Computed properties of Al4P3As (R3m)

Al4P3As was derived from In4P3As (R3m; itself made from InP by substitution) by replacing In by Al.

We optimised the atoms and lattice with plane-wave PBEsol in VASP, keeping the symmetry. We then ran r2SCAN (VASP) on the result. For comparison we relaxed it with the machine-learned potential PET-OMAD-S.

Computing times, on virtual CPUs of a shared server
Method | k-points | One run
PBEsol (VASP) | 8×8×8 | 2.1 min on 1 CPU
r2SCAN (VASP) | 8×8×8 | 4.1 min on 2 CPUs
PET-OMAD-S | n/a | under 1 s on 1 CPU
One run is the wall time to compute the 8-atom cell from scratch, at fixed geometry with those k-points, plus any analysis of its bands, orbitals and charges, which differs between methods.

The formation energy's elemental references include orthorhombic P.

Property | Method and value
Band gap (eV) | PBEsol gives 1.19, r2SCAN gives 1.64
Formation energy (eV/atom) | PBEsol gives −0.534, PET-OMAD-S gives −0.529
Volume per atom (Å³) | PBEsol gives 21.06, PET-OMAD-S gives 21.04
Bulk modulus (GPa) | PBEsol gives 83, PET-OMAD-S gives 79
Harmonic-mean electron mass (m_e) | PBEsol gives 0.318, r2SCAN gives 0.326
Harmonic-mean hole mass (m_e) | PBEsol gives 0.33, r2SCAN gives 0.36
Shear modulus (GPa) | PBEsol gives 44, PET-OMAD-S gives 41

In PBEsol the gap is indirect; the valence edge is mainly As p; the conduction edge is mainly Al p and P s.

At 0 K, PBEsol finds no imaginary vibration at the zone centre.

data_Al4P3As
_symmetry_space_group_name_H-M 'R3m'
_symmetry_Int_Tables_number 160
_cell_length_a 3.905
_cell_length_b 3.905
_cell_length_c 38.269
_cell_angle_alpha 90
_cell_angle_beta 90
_cell_angle_gamma 120
loop_
_atom_site_label
_atom_site_fract_x
_atom_site_fract_y
_atom_site_fract_z
P1 0 0 0.1862
P2 0 0 0.4374
P3 0 0 0.6886
As1 0 0 0.9378
Al1 0 0 0.0019
Al2 0 0 0.2481
Al3 0 0 0.4994
Al4 0 0 0.7506